Crystal record: TaRu3AlZn (I4/mmm)

This crystal was derived from TaRh3In2 (P4/mmm) by replacing Rh by Ru, then replacing In by Al, then replacing 50% of the Al by Zn in an ordered pattern.

How was it computed?
We optimised the atoms and lattice with plane-wave r2SCAN in our DFT code, keeping the symmetry. For comparison we relaxed it with the hybrid HSE06 (our DFT code), PBEsol (our DFT code) and the machine-learned potential MACE-MPA-0.

Computing times, on virtual CPUs of a shared AMD EPYC server
Method | k-points | One run
r2SCAN (our DFT code) | 7×7×7 | 62 s on 1 CPU
PBEsol (our DFT code) | 7×7×7 | 45 s on 1 CPU
MS0 (VASP) | 7×7×7 | not given
r2SCAN+SOC (our DFT code) | 7×7×7 | 3 min on 2 CPUs
HSE06 (our DFT code) | 7×7×7 | 2.3 min on 12 CPUs
MACE-MPA-0 | n/a | under 1 s on 1 CPU
One run is the wall time to compute the 12-atom cell from scratch, at fixed geometry with those k-points, plus any analysis of its bands, orbitals and charges, which differs between methods.

HSE06 tends to make a metal's bands too wide and its moments too large, so a GGA is often nearer to measurement. The density of states is a broadened average over interpolated bands, and can be 20% or more from the value at the Fermi level itself.

Where are the atoms?
The crystal is tetragonal, I4/mmm (No. 139), with a = 4.369 Å, c = 17.837 Å. Its sites are Ru 4d (0, 1/2, 1/4), 8g (0, 1/2, 0.0857); Zn 4e (0, 0, 0.1702); Al 4e (0, 0, 0.3270); Ta 2a (0, 0, 0), 2b (0, 0, 1/2).

What does the calculation predict?
Property | r2SCAN | HSE06 | PBEsol | MACE-MPA-0
Formation energy (eV/atom) | −0.476 | −0.587 | −0.397 | −0.432
Volume per atom (Å³) | 14.19 | 14.13 | 14.02 | 14.59
Bulk modulus (GPa) | n/a | 230 | 233 | 202
Density of states within 0.4 eV of E_F (states/eV per atom) | 0.60 | 0.45 | 0.64 | n/a
Shear modulus (GPa) | n/a | 117 | 109 | 103
Debye temperature from elasticity (K) | n/a | 441 | 426 | 417

It has no band gap in r2SCAN, and the states at the Fermi level are mainly Ru d. It has none in HSE06 either.

What is known of its stability?
At 0 K, r2SCAN finds no imaginary vibration at the zone centre.